Relaxed structures: Ag2Cu7

Films of Ag2Cu7 with (110) faces were cut to different thicknesses. Each has the bulk's composition, and bare surfaces. The in-plane lattice was held at the bulk's, and all atoms relaxed.

The (110) surface of Ag2Cu7 (I4/mmm), 3.9 Å film, relaxed in r2SCAN:
18
Lattice="3.8954 0 0 -1.9477 15.1586 0 0 0 14.9302" pbc="T T F"
Cu 1.948 0 6.447
Cu 0 1.417 6.505
Cu 1.948 2.916 6.547
Ag 1.948 6.482 6.452
Ag 0 8.676 6.452
Cu 0 12.242 6.547
Cu 1.948 13.742 6.505
Cu 0 4.55 6.653
Cu 1.948 10.608 6.653
Cu 1.948 4.55 8.277
Cu 0 10.608 8.277
Cu 1.948 1.417 8.426
Cu 0 2.916 8.383
Cu 1.948 12.242 8.383
Cu 0 13.742 8.426
Cu 0 0 8.483
Ag 0 6.482 8.478
Ag 1.948 8.676 8.478

The (110) surface of Ag2Cu7 (I4/mmm), 3.9 Å film, relaxed in PBEsol:
18
Lattice="3.8604 0 0 -1.9302 15.1611 0 0 0 14.9302" pbc="T T F"
Cu 1.93 0 6.472
Cu 0 1.443 6.516
Ag 1.93 6.507 6.461
Ag 0 8.655 6.461
Cu 1.93 13.718 6.516
Cu 1.93 2.963 6.559
Cu 0 4.6 6.647
Cu 1.93 10.561 6.647
Cu 0 12.199 6.559
Cu 1.93 4.6 8.283
Cu 0 10.561 8.283
Cu 1.93 1.443 8.414
Cu 0 2.963 8.371
Cu 1.93 12.199 8.371
Cu 0 13.718 8.414
Cu 0 0 8.458
Ag 0 6.507 8.469
Ag 1.93 8.655 8.469

The (110) surface of Ag2Cu7 (I4/mmm), 5.8 Å film, relaxed in r2SCAN:
27
Lattice="3.8954 0 0 -1.9477 15.1586 0 0 0 16.8603" pbc="T T F"
Ag 1.948 6.438 6.381
Ag 0 8.721 6.381
Cu 1.948 0 6.526
Cu 0 1.538 6.533
Cu 1.948 13.62 6.533
Cu 1.948 3.061 6.582
Cu 0 4.576 6.616
Cu 1.948 10.582 6.616
Cu 0 12.097 6.582
Cu 0 0 8.43
Cu 1.948 1.506 8.43
Cu 0 3.038 8.43
Cu 1.948 4.671 8.43
Ag 0 6.555 8.43
Ag 1.948 8.604 8.43
Cu 0 10.488 8.43
Cu 1.948 12.12 8.43
Cu 0 13.653 8.43
Cu 0 4.576 10.244
Cu 1.948 10.582 10.244
Cu 1.948 0 10.334
Cu 0 1.538 10.328
Cu 1.948 3.061 10.279
Cu 0 12.097 10.279
Cu 1.948 13.62 10.328
Ag 1.948 6.438 10.48
Ag 0 8.721 10.48

The (110) surface of Ag2Cu7 (I4/mmm), 5.8 Å film, relaxed in PBEsol:
27
Lattice="3.8604 0 0 -1.9302 15.1611 0 0 0 16.8603" pbc="T T F"
Ag 1.93 6.471 6.399
Ag 0 8.69 6.399
Cu 1.93 0 6.556
Cu 0 1.558 6.56
Cu 1.93 3.098 6.599
Cu 0 4.627 6.623
Cu 1.93 10.534 6.623
Cu 0 12.063 6.599
Cu 1.93 13.603 6.56
Cu 0 0 8.43
Cu 1.93 1.53 8.43
Cu 0 3.082 8.43
Cu 1.93 4.717 8.43
Ag 0 6.574 8.43
Ag 1.93 8.587 8.43
Cu 0 10.445 8.43
Cu 1.93 12.079 8.43
Cu 0 13.631 8.43
Cu 0 4.627 10.238
Cu 1.93 10.534 10.238
Cu 1.93 0 10.304
Cu 0 1.558 10.301
Cu 1.93 3.098 10.261
Cu 0 12.063 10.261
Cu 1.93 13.603 10.301
Ag 1.93 6.471 10.461
Ag 0 8.69 10.461
